Relaxed structures: Ru3AuAlB7

In Ru3AuAlB7, every Ru atom was replaced by Fe or Ir. Each began in the structure of Ru3AuAlB7, and the atoms and the lattice relaxed within its symmetry.

Ru3AuAlB7 (Pm), unstable to distortion according to a learned potential, relaxed in PBEsol (GPAW):
{"group": "Pm", "cell": {"a": 4.03, "b": 2.914, "c": 10.34, "beta": 93.87}, "sites": [["Al", "1b", 0.2735, 0.5, 0.642], ["Au", "1b", 0.8084, 0.5, 0.786], ["B", "1a", 0.5792, 0, 0.9335], ["B", "1a", 0.6385, 0, 0.1049], ["B", "1a", 0.6799, 0, 0.3827], ["B", "1a", 0.7154, 0, 0.5652], ["B", "1b", 0.3211, 0.5, 0.8812], ["B", "1b", 0.374, 0.5, 0.1539], ["B", "1b", 0.4083, 0.5, 0.331], ["Ru", "1a", 0.134, 0, 0.0261], ["Ru", "1a", 0.1916, 0, 0.4524], ["Ru", "1b", 0.8763, 0.5, 0.2411]]}
